Relaxed structures: ZrNi

Films of ZrNi with (110) faces were cut to different thicknesses. Each has the bulk's composition, and bare surfaces. The in-plane lattice was held at the bulk's, and all atoms relaxed.

The (110) surface of ZrNi (Cmcm), 6.3 Å film, relaxed in PBE (VASP):
8
Lattice="4.0659 0 0 0 5.2611 0 0 0 18.3999" pbc="T T F"
Zr 1.016 0.839 6.679
Ni 1.016 3.491 7.455
Ni 3.049 5.066 7.793
Zr 3.049 2.39 8.719
Zr 1.016 5.016 9.681
Ni 1.016 2.34 10.607
Ni 3.049 3.915 10.944
Zr 3.049 1.306 11.721

The (110) surface of ZrNi (Cmcm), 9.4 Å film, relaxed in PBE (VASP):
12
Lattice="4.0659 0 0 0 5.2611 0 0 0 21.5357" pbc="T T F"
Zr 1.016 0.99 6.712
Ni 1.016 3.624 7.459
Ni 3.049 5.208 7.836
Zr 3.049 2.513 8.718
Zr 1.016 5.08 9.66
Ni 1.016 2.426 10.515
Ni 3.049 3.941 11.021
Zr 3.049 1.287 11.875
Zr 1.016 3.854 12.818
Ni 1.016 1.159 13.7
Ni 3.049 2.743 14.077
Zr 3.049 0.116 14.824

The (110) surface of ZrNi (Cmcm), 12.5 Å film, relaxed in PBE (VASP):
16
Lattice="4.0659 0 0 0 5.2611 0 0 0 24.6716" pbc="T T F"
Zr 1.016 0.989 6.704
Ni 1.016 3.627 7.456
Ni 3.049 5.202 7.821
Zr 3.049 2.51 8.719
Zr 1.016 5.098 9.664
Ni 1.016 2.458 10.531
Ni 3.049 4.001 11.052
Zr 3.049 1.369 11.882
Zr 1.016 3.959 12.79
Ni 1.016 1.327 13.62
Ni 3.049 2.871 14.14
Zr 3.049 0.23 15.007
Zr 1.016 2.818 15.953
Ni 1.016 0.126 16.851
Ni 3.049 1.702 17.216
Zr 3.049 4.34 17.967
